Relaxed structures: Si2CSn

Films of Si2CSn with (100) faces were cut to different thicknesses. Each has the bulk's composition, and bare surfaces. Indices refer to the conventional cell of the ordered crystal (Fmm2). The in-plane lattice was held at the bulk's, and all atoms relaxed.

Si2CSn (Fmm2), relaxed in PBEsol:
{"group": "Fmm2", "cell": {"a": 3.667, "b": 8.936, "c": 9.044}, "sites": [["C", "4a", 0, 0, 0.1542], ["Si", "8c", 0, 0.1711, 0.0273], ["Sn", "4a", 0, 0, 0.7912]]}

The (100) surface of Si2CSn (Fmm2), 5.5 Å film, relaxed in r2SCAN:
12
Lattice="6.3735 0.0049 0 -0.0739 6.373 0 0 0 16.6694" pbc="T T F"
Sn 1.616 4.704 6.131
Si 2.357 2.103 6.617
Si 4.226 3.995 6.617
C 4.138 2.212 6.729
Si 1.342 0.771 8.335
Sn 5.158 1.205 8.335
Si 5.545 5.027 8.335
C 1.077 5.236 8.335
C 4.138 2.212 9.94
Si 2.357 2.103 10.053
Si 4.226 3.995 10.053
Sn 1.616 4.704 10.539

The (100) surface of Si2CSn (Fmm2), 5.5 Å film, relaxed in PBEsol:
12
Lattice="6.3578 0.0005 0 -0.0781 6.3573 0 0 0 16.6694" pbc="T T F"
Sn 1.601 4.699 6.141
Si 2.34 2.091 6.613
Si 4.217 3.992 6.613
C 4.128 2.203 6.728
Si 1.342 0.757 8.335
Sn 5.141 1.203 8.335
Si 5.539 5.007 8.335
C 1.084 5.209 8.335
C 4.128 2.203 9.942
Si 2.34 2.091 10.056
Si 4.217 3.992 10.056
Sn 1.601 4.699 10.529

The (100) surface of Si2CSn (Fmm2), 9.2 Å film, relaxed in r2SCAN:
20
Lattice="6.3735 0.0049 0 -0.0739 6.373 0 0 0 20.3389" pbc="T T F"
Sn 1.583 4.736 6.164
Si 2.299 2.167 6.71
Si 4.162 4.052 6.71
C 4.079 2.271 6.806
Si 1.3 0.814 8.345
Si 5.501 5.068 8.345
C 1.005 5.307 8.334
Sn 5.116 1.247 8.358
Si 2.341 1.861 10.169
C 4.221 2.131 10.169
Si 4.467 4.014 10.169
Sn 1.876 4.447 10.169
Si 1.3 0.814 11.994
Sn 5.116 1.247 11.981
Si 5.501 5.068 11.994
C 1.005 5.307 12.005
C 4.079 2.271 13.533
Si 2.299 2.167 13.629
Si 4.162 4.052 13.629
Sn 1.583 4.736 14.175

The (100) surface of Si2CSn (Fmm2), 9.2 Å film, relaxed in PBEsol:
20
Lattice="6.3578 0.0005 0 -0.0781 6.3573 0 0 0 20.3389" pbc="T T F"
Sn 1.564 4.736 6.191
Si 2.278 2.159 6.72
Si 4.149 4.053 6.72
C 4.064 2.266 6.813
C 1.008 5.284 8.348
Si 1.297 0.803 8.354
Sn 5.101 1.242 8.357
Si 5.493 5.051 8.354
Si 2.343 1.853 10.169
C 4.219 2.113 10.169
Si 4.455 3.992 10.169
Sn 1.873 4.43 10.169
Si 1.297 0.803 11.985
Sn 5.101 1.242 11.982
Si 5.493 5.051 11.985
C 1.008 5.284 11.991
C 4.064 2.266 13.525
Si 2.278 2.159 13.619
Si 4.149 4.053 13.619
Sn 1.564 4.736 14.148

The (100) surface of Si2CSn (Fmm2), 12.8 Å film, relaxed in r2SCAN:
28
Lattice="6.3735 0.0049 0 -0.0739 6.373 0 0 0 24.0083" pbc="T T F"
Sn 1.565 4.755 6.165
Si 2.277 2.183 6.704
Si 4.144 4.074 6.704
C 4.057 2.293 6.825
Si 1.279 0.839 8.344
Si 5.476 5.089 8.344
C 0.98 5.332 8.332
Sn 5.095 1.268 8.378
Sn 1.857 4.466 10.149
Si 2.31 1.877 10.163
C 4.194 2.158 10.197
Si 4.452 4.045 10.163
Si 1.303 0.856 12.004
Sn 5.085 1.277 12.004
Si 5.46 5.065 12.004
C 0.976 5.336 12.004
Si 2.31 1.877 13.845
C 4.194 2.158 13.811
Si 4.452 4.045 13.845
Sn 1.857 4.466 13.859
Sn 5.095 1.268 15.63
Si 1.279 0.839 15.665
Si 5.476 5.089 15.665
C 0.98 5.332 15.677
C 4.057 2.293 17.184
Si 2.277 2.183 17.304
Si 4.144 4.074 17.304
Sn 1.565 4.755 17.843

The (100) surface of Si2CSn (Fmm2), 12.8 Å film, relaxed in PBEsol:
28
Lattice="6.3578 0.0005 0 -0.0781 6.3573 0 0 0 24.0083" pbc="T T F"
Sn 1.545 4.754 6.2
Si 2.255 2.174 6.714
Si 4.134 4.076 6.714
C 4.041 2.289 6.836
Si 1.274 0.83 8.356
Sn 5.078 1.265 8.382
Si 5.466 5.073 8.356
C 0.981 5.312 8.355
Si 2.309 1.87 10.166
C 4.189 2.143 10.201
Si 4.439 4.026 10.166
Sn 1.851 4.452 10.16
Si 1.301 0.848 12.004
Sn 5.072 1.27 12.004
Si 5.448 5.047 12.004
C 0.976 5.317 12.004
Si 2.309 1.87 13.842
C 4.189 2.143 13.807
Si 4.439 4.026 13.842
Sn 1.851 4.452 13.848
Sn 5.078 1.265 15.626
Si 1.274 0.83 15.652
Si 5.466 5.073 15.652
C 0.981 5.312 15.653
C 4.041 2.289 17.172
Si 2.255 2.174 17.294
Si 4.134 4.076 17.294
Sn 1.545 4.754 17.808

The (100) surface of Si2CSn (Fmm2), 16.5 Å film, relaxed in r2SCAN:
36
Lattice="6.3735 0.0049 0 -0.0739 6.373 0 0 0 27.6778" pbc="T T F"
Sn 1.554 4.765 6.165
Si 2.267 2.192 6.702
Si 4.136 4.084 6.702
C 4.047 2.303 6.828
Si 1.267 0.851 8.34
Si 5.464 5.1 8.34
C 0.967 5.345 8.331
Sn 5.083 1.28 8.384
Sn 1.845 4.478 10.144
Si 2.296 1.889 10.159
C 4.182 2.17 10.207
Si 4.439 4.059 10.159
Si 1.292 0.872 11.999
Sn 5.072 1.29 12.019
Si 5.443 5.075 11.999
C 0.962 5.35 12.003
Si 2.29 1.883 13.839
C 4.18 2.171 13.839
Si 4.445 4.065 13.839
Sn 1.847 4.476 13.839
Si 1.292 0.872 15.679
Sn 5.072 1.29 15.659
Si 5.443 5.075 15.679
C 0.962 5.35 15.675
Si 2.296 1.889 17.519
C 4.182 2.17 17.471
Si 4.439 4.059 17.519
Sn 1.845 4.478 17.533
Si 1.267 0.851 19.338
Sn 5.083 1.28 19.294
Si 5.464 5.1 19.338
C 0.967 5.345 19.347
C 4.047 2.303 20.85
Si 2.267 2.192 20.976
Si 4.136 4.084 20.976
Sn 1.554 4.765 21.512

The (100) surface of Si2CSn (Fmm2), 16.5 Å film, relaxed in PBEsol:
36
Lattice="6.3578 0.0005 0 -0.0781 6.3573 0 0 0 27.6778" pbc="T T F"
Sn 1.534 4.765 6.209
Si 2.243 2.183 6.718
Si 4.124 4.088 6.718
C 4.028 2.301 6.848
Si 1.262 0.842 8.358
Sn 5.065 1.277 8.394
Si 5.453 5.085 8.358
C 0.968 5.324 8.362
Si 2.294 1.882 10.166
C 4.176 2.155 10.216
Si 4.426 4.04 10.166
Sn 1.838 4.464 10.165
Si 1.29 0.865 12.002
Sn 5.059 1.284 12.023
Si 5.43 5.058 12.002
C 0.96 5.332 12.012
Si 2.287 1.876 13.839
C 4.174 2.158 13.839
Si 4.432 4.047 13.839
Sn 1.838 4.464 13.839
Si 1.29 0.865 15.675
Sn 5.059 1.284 15.654
Si 5.43 5.058 15.675
C 0.96 5.332 15.666
Si 2.294 1.882 17.512
C 4.176 2.155 17.461
Si 4.426 4.04 17.512
Sn 1.838 4.464 17.513
Si 1.262 0.842 19.32
Sn 5.065 1.277 19.284
Si 5.453 5.085 19.32
C 0.968 5.324 19.316
C 4.028 2.301 20.83
Si 2.243 2.183 20.96
Si 4.124 4.088 20.96
Sn 1.534 4.765 21.469
